Relaxed structures: Re3Al

In Re3Al, one Al atom in 6 was replaced by C or Ga. All runs used one cell of 24 atoms, in which the atoms and the lattice relaxed.

C substituting for Al in Re3Al (Cmcm), 1 in 6, relaxed in r2SCAN (VASP):
{"group": "Amm2", "cell": {"a": 7.524, "b": 8.554, "c": 10.558}, "sites": [["Al", "2a", 0, 0, 0.0903], ["Al", "4d", 0, 0.1896, 0.5838], ["Al", "4e", 0.5, 0.1457, 0.0798], ["C", "2b", 0.5, 0, 0.5767], ["Re", "2a", 0, 0, 0.7705], ["Re", "2b", 0.5, 0, 0.8659], ["Re", "4c", 0.221, 0, 0.4723], ["Re", "4c", 0.2895, 0, 0.2298], ["Re", "4d", 0, 0.1646, 0.3025], ["Re", "4e", 0.5, 0.1634, 0.3889], ["Re", "8f", 0.2105, 0.1587, 0.9426], ["Re", "8f", 0.3061, 0.1655, 0.703]]}

C substituting for Al in Re3Al (Cmcm), 1 in 6, relaxed in PBEsol (VASP):
{"group": "Amm2", "cell": {"a": 7.498, "b": 8.509, "c": 10.571}, "sites": [["Al", "2b", 0.5, 0, 0.5765], ["Al", "4d", 0, 0.1468, 0.5873], ["Al", "4e", 0.5, 0.1876, 0.082], ["C", "2a", 0, 0, 0.0897], ["Re", "2a", 0, 0, 0.8003], ["Re", "2b", 0.5, 0, 0.8937], ["Re", "4c", 0.2102, 0, 0.4371], ["Re", "4c", 0.2781, 0, 0.1955], ["Re", "4d", 0, 0.1639, 0.2787], ["Re", "4e", 0.5, 0.1642, 0.3647], ["Re", "8f", 0.1935, 0.1648, 0.9631], ["Re", "8f", 0.2901, 0.1596, 0.7242]]}

Ga substituting for Al in Re3Al (Cmcm), 1 in 6, relaxed in r2SCAN (VASP):
{"group": "Amm2", "cell": {"a": 7.554, "b": 8.454, "c": 11.051}, "sites": [["Al", "2a", 0, 0, 0.0871], ["Al", "4d", 0, 0.1665, 0.587], ["Al", "4e", 0.5, 0.1659, 0.0797], ["Ga", "2b", 0.5, 0, 0.5792], ["Re", "2a", 0, 0, 0.7917], ["Re", "2b", 0.5, 0, 0.877], ["Re", "4c", 0.2065, 0, 0.446], ["Re", "4c", 0.2927, 0, 0.2199], ["Re", "4d", 0, 0.1669, 0.2911], ["Re", "4e", 0.5, 0.1661, 0.375], ["Re", "8f", 0.2069, 0.1666, 0.9467], ["Re", "8f", 0.2932, 0.1664, 0.7202]]}

Ga substituting for Al in Re3Al (Cmcm), 1 in 6, relaxed in PBEsol (VASP):
{"group": "Amm2", "cell": {"a": 7.509, "b": 8.419, "c": 11.095}, "sites": [["Al", "2a", 0, 0, 0.0879], ["Al", "4d", 0, 0.1667, 0.5877], ["Al", "4e", 0.5, 0.1658, 0.0788], ["Ga", "2b", 0.5, 0, 0.5786], ["Re", "2a", 0, 0, 0.7911], ["Re", "2b", 0.5, 0, 0.8769], ["Re", "4c", 0.2054, 0, 0.4453], ["Re", "4c", 0.294, 0, 0.221], ["Re", "4d", 0, 0.1669, 0.2909], ["Re", "4e", 0.5, 0.1661, 0.3757], ["Re", "8f", 0.2056, 0.1665, 0.9457], ["Re", "8f", 0.2946, 0.1665, 0.721]]}
